Crystal record: Mg2Zn2Cd2SSe5 (P3m1)

This crystal was modelled from Mg2Zn4SSe5 (P3m1; itself made from ZnSe by substitution) by replacing 50% of the Zn by Cd in an ordered pattern.

Method
Structure relaxed by PBE in our DFT code. Also run on that structure: the hybrid HSE06 (our DFT code).

Computing times, on virtual CPUs of a shared Intel Xeon (Granite Rapids) server
Method | k-points | One run
PBE (our DFT code) | 7×7×1 | 2.4 min on 1 CPU
r2SCAN+rVV10 (our DFT code) | 7×7×1 | 51 s on 1 CPU
HSE06 (our DFT code) | 4×4×1 | 5.3 min on 1 CPU
One run is the wall time to compute the 12-atom cell from scratch, at fixed geometry with those k-points, plus any analysis of its bands, orbitals and charges, which differs between methods.

The formation energy's elemental references include the S8 molecule.

Properties
Method | Band gap (eV) | Formation energy (eV/atom) | Volume per atom (Å³)
PBE | 1.03 | −0.844 | 26.10
HSE06 | 2.01 | n/a | n/a

In PBE the gap is direct; the valence edge is mainly Se p. Local-orbital PBE+D3(BJ) in the program CP2K has no result, as it failed a test of convergence.

Stability
At 0 K, the machine-learned potential PET-OMAD-S finds no imaginary vibration in a supercell of 48 atoms. Its PBE energy of mixing from Mg2Zn4SSe5 and Mg2Cd4SSe5 in the P3m1 structure is +19 meV/atom.

Structure
data_Mg2Zn2Cd2SSe5
_symmetry_space_group_name_H-M 'P3m1'
_symmetry_Int_Tables_number 156
_cell_length_a 4.181
_cell_length_b 4.181
_cell_length_c 20.681
_cell_angle_alpha 90
_cell_angle_beta 90
_cell_angle_gamma 120
loop_
_atom_site_label
_atom_site_fract_x
_atom_site_fract_y
_atom_site_fract_z
Mg1 0.3333 0.6667 0.6672
Mg2 0.6667 0.3333 0.8358
S1 0.3333 0.6667 0.1364
Cd1 0.3333 0.6667 0.0125
Zn1 0.6667 0.3333 0.1675
Zn2 0.3333 0.6667 0.3246
Cd2 0.6667 0.3333 0.4954
Se1 0.6667 0.3333 0.2879
Se2 0.3333 0.6667 0.4447
Se3 0.6667 0.3333 0.6243
Se4 0.3333 0.6667 0.7925
Se5 0.6667 0.3333 0.9612